Computed properties of CuNi3Al4 (Cmmm)

This crystal was modelled from PtNi3Al4 (Cmmm; itself made from NiAl by substitution) by replacing Pt by Cu.

How was it computed?
We optimised the atoms and lattice with plane-wave r2SCAN in our DFT code, keeping the symmetry. For comparison we relaxed it with PBEsol (our DFT code) and LDA (VASP).

Computing times, on virtual CPUs of a shared AMD EPYC server
Method | k-points | One run
r2SCAN (our DFT code) | 7×7×13 | 53 s on 1 CPU
PBEsol (our DFT code) | 7×7×13 | 42 s on 1 CPU
LDA (VASP) | 7×7×13 | not given
r2SCAN-L (VASP) | 7×7×13 | not given
PBEsol+DMFT (w2dynamics) | 12×6×6 | not given
One run is the wall time to compute the 8-atom cell from scratch, at fixed geometry with those k-points, plus any analysis of its bands, orbitals and charges, which differs between methods. DMFT's k-points and times are for primitive cells, which can have fewer atoms, and one run covers its bands and all the iterations of its loop.

The properties listed below are for a state with no moment on Ni. The resistivity is only the part that phonons cause in a perfect, ordered crystal, by the Boltzmann equation with harmonic phonons and no thermal expansion. In tests, half of 74 compounds measured 1.1 to 2 times r2SCAN's value, or 1.2 to 2.1 times PBEsol's, in part from their defects. A quarter measured more, carbides often several times as much, and a few about a third less than was computed. The mean over directions is the inverse of the mean conductivity, and is near a polycrystal's value.

What does the calculation predict?
Property | r2SCAN | PBEsol | LDA
Formation energy (eV/atom) | −0.580 | −0.573 | −0.604
Volume per atom (Å³) | 12.00 | 11.98 | 11.67
Resistivity from phonons at 300 K (mean over directions), in μΩ cm | 6.35 | 6.48 | n/a
Bulk modulus (GPa) | n/a | 163 | n/a

It has no band gap in r2SCAN. The force field EAM has no result, as it relaxes the crystal to another structure. Dynamical mean-field theory (PBEsol+DMFT in w2dynamics; U = 8.5 eV and J = 0.93 eV on Ni d) describes the paramagnet at 600 K. Such results depend on U and J. The paramagnet is a Fermi liquid. It has a mass enhancement of 1.1 and no large unscreened d moment.

What is known of its stability?
At 0 K, r2SCAN finds no imaginary vibration in a supercell of 128 atoms.

Where are the atoms?
The crystal is orthorhombic (Cmmm). Its primitive cell in extended XYZ format, in Å:
8
Lattice="2.872 -5.7717 0 2.872 5.7717 0 0 0 2.8951" pbc="T T T"
Al 4.268 -1.473 1.448
Al 1.476 -1.473 1.448
Al 4.268 1.473 1.448
Al 1.476 1.473 1.448
Ni 2.872 -2.919 0
Ni 2.872 2.919 0
Ni 2.872 0 0
Cu 0 0 0